Relaxed structures: VCuAl

In VCuAl, a fraction x of the V atoms was replaced by Mo. Every composition used one cell of 12 atoms with 4 of these sites, and the atoms and the lattice relaxed.

VCuAl (P4/nmm), relaxed in OFR2 (VASP):
{"group": "P4/nmm", "origin": 2, "cell": {"a": 3.059, "c": 8.394}, "sites": [["Al", "2c", 0.25, 0.25, 0.2604], ["Cu", "2c", 0.25, 0.25, 0.5826], ["V", "2c", 0.25, 0.25, 0.9336]]}

V3MoCu4Al4 (I4mm), relaxed in PBEsol (our DFT code):
{"group": "I4mm", "cell": {"a": 4.362, "c": 16.774}, "sites": [["Al", "2a", 0, 0, 0.1182], ["Al", "2a", 0, 0, 0.6186], ["Al", "4b", 0, 0.5, 0.3818], ["Cu", "2a", 0, 0, 0.4596], ["Cu", "2a", 0, 0, 0.9588], ["Cu", "4b", 0, 0.5, 0.0415], ["Mo", "2a", 0, 0, 0.7869], ["V", "2a", 0, 0, 0.2789], ["V", "4b", 0, 0.5, 0.2162]]}

V3MoCu4Al4 (I4mm), relaxed in r2SCAN+SOC (our DFT code):
{"group": "I4mm", "cell": {"a": 4.374, "c": 16.88}, "sites": [["Al", "2a", 0, 0, 0.1182], ["Al", "2a", 0, 0, 0.6186], ["Al", "4b", 0, 0.5, 0.3818], ["Cu", "2a", 0, 0, 0.4596], ["Cu", "2a", 0, 0, 0.9589], ["Cu", "4b", 0, 0.5, 0.0415], ["Mo", "2a", 0, 0, 0.7871], ["V", "2a", 0, 0, 0.2789], ["V", "4b", 0, 0.5, 0.216]]}

VMoCu2Al2 (P4mm), relaxed in r2SCAN (our DFT code):
{"group": "P4mm", "cell": {"a": 3.116, "c": 8.44}, "sites": [["Al", "1a", 0, 0, 0.2655], ["Al", "1b", 0.5, 0.5, 0.7341], ["Cu", "1a", 0, 0, 0.5812], ["Cu", "1b", 0.5, 0.5, 0.4169], ["Mo", "1a", 0, 0, 0.9303], ["V", "1b", 0.5, 0.5, 0.072]]}

VMoCu2Al2 (P4mm), relaxed in PBEsol (our DFT code):
{"group": "P4mm", "cell": {"a": 3.108, "c": 8.382}, "sites": [["Al", "1a", 0, 0, 0.2655], ["Al", "1b", 0.5, 0.5, 0.7341], ["Cu", "1a", 0, 0, 0.5815], ["Cu", "1b", 0.5, 0.5, 0.4168], ["Mo", "1a", 0, 0, 0.9305], ["V", "1b", 0.5, 0.5, 0.0717]]}

VMoCu2Al2 (P4mm), relaxed in OFR2 (VASP):
{"group": "P4mm", "cell": {"a": 3.11, "c": 8.389}, "sites": [["Al", "1a", 0, 0, 0.2658], ["Al", "1b", 0.5, 0.5, 0.7337], ["Cu", "1a", 0, 0, 0.5813], ["Cu", "1b", 0.5, 0.5, 0.4168], ["Mo", "1a", 0, 0, 0.9299], ["V", "1b", 0.5, 0.5, 0.0725]]}

VMoCu2Al2 (P4mm), relaxed in r2SCAN+SOC (our DFT code):
{"group": "P4mm", "cell": {"a": 3.115, "c": 8.443}, "sites": [["Al", "1a", 0, 0, 0.2654], ["Al", "1b", 0.5, 0.5, 0.7342], ["Cu", "1a", 0, 0, 0.5811], ["Cu", "1b", 0.5, 0.5, 0.417], ["Mo", "1a", 0, 0, 0.9302], ["V", "1b", 0.5, 0.5, 0.0721]]}

VMoCu2Al2 (P4mm), relaxed in HSE06 (our DFT code):
{"group": "P4mm", "cell": {"a": 3.116, "c": 8.509}, "sites": [["Al", "1a", 0, 0, 0.2615], ["Al", "1b", 0.5, 0.5, 0.738], ["Cu", "1a", 0, 0, 0.5833], ["Cu", "1b", 0.5, 0.5, 0.4154], ["Mo", "1a", 0, 0, 0.9318], ["V", "1b", 0.5, 0.5, 0.07]]}

VMo3Cu4Al4 (I4mm), relaxed in PBEsol (our DFT code):
{"group": "I4mm", "cell": {"a": 4.42, "c": 16.826}, "sites": [["Al", "2a", 0, 0, 0.1157], ["Al", "2a", 0, 0, 0.6166], ["Al", "4b", 0, 0.5, 0.3837], ["Cu", "2a", 0, 0, 0.4591], ["Cu", "2a", 0, 0, 0.9583], ["Cu", "4b", 0, 0.5, 0.0409], ["Mo", "2a", 0, 0, 0.2894], ["Mo", "4b", 0, 0.5, 0.2129], ["V", "2a", 0, 0, 0.7858]]}

VMo3Cu4Al4 (I4mm), relaxed in r2SCAN+SOC (our DFT code):
{"group": "I4mm", "cell": {"a": 4.431, "c": 16.952}, "sites": [["Al", "2a", 0, 0, 0.1156], ["Al", "2a", 0, 0, 0.6166], ["Al", "4b", 0, 0.5, 0.3838], ["Cu", "2a", 0, 0, 0.4592], ["Cu", "2a", 0, 0, 0.9584], ["Cu", "4b", 0, 0.5, 0.0406], ["Mo", "2a", 0, 0, 0.2894], ["Mo", "4b", 0, 0.5, 0.2129], ["V", "2a", 0, 0, 0.786]]}

MoCuAl (P4/nmm), relaxed in OFR2 (VASP):
{"group": "P4/nmm", "origin": 2, "cell": {"a": 3.132, "c": 8.491}, "sites": [["Al", "2c", 0.25, 0.25, 0.2694], ["Cu", "2c", 0.25, 0.25, 0.5813], ["Mo", "2c", 0.25, 0.25, 0.921]]}

MoCuAl (P4/nmm), relaxed in HSE06 (our DFT code):
{"group": "P4/nmm", "origin": 2, "cell": {"a": 3.14, "c": 8.594}, "sites": [["Al", "2c", 0.25, 0.25, 0.2645], ["Cu", "2c", 0.25, 0.25, 0.5833], ["Mo", "2c", 0.25, 0.25, 0.9231]]}
